Relaxed structures: PdAg3

In PdAg3, every Pd atom was replaced by Mg, Pt or Au. Each began in the structure of PdAg3, and the atoms and the lattice relaxed within its symmetry.

PtAg3 (P63/mmc), relaxed in r2SCAN:
{"group": "P6_3/mmc", "cell": {"a": 5.719, "c": 4.71}, "sites": [["Ag", "6h", 0.168, 0.336, 0.25], ["Pt", "2d", "1/3", "2/3", 0.75]]}

PtAg3 (P63/mmc), relaxed in PBEsol:
{"group": "P6_3/mmc", "cell": {"a": 5.654, "c": 4.665}, "sites": [["Ag", "6h", 0.1678, 0.3356, 0.25], ["Pt", "2d", "1/3", "2/3", 0.75]]}

AuAg3 (P63/mmc), relaxed in r2SCAN:
{"group": "P6_3/mmc", "cell": {"a": 5.808, "c": 4.762}, "sites": [["Ag", "6h", 0.1663, 0.3327, 0.25], ["Au", "2d", "1/3", "2/3", 0.75]]}

MgAg3 (P63/mmc), held on the lattice of PdAg3, relaxed in r2SCAN:
{"group": "P6_3/mmc", "cell": {"a": 5.724, "c": 4.686}, "sites": [["Ag", "6h", 0.1668, 0.3336, 0.25], ["Mg", "2d", "1/3", "2/3", 0.75]]}

MgAg3 (P63/mmc), held on the lattice of PdAg3, relaxed in PBEsol:
{"group": "P6_3/mmc", "cell": {"a": 5.656, "c": 4.641}, "sites": [["Ag", "6h", 0.1667, 0.3333, 0.25], ["Mg", "2d", "1/3", "2/3", 0.75]]}
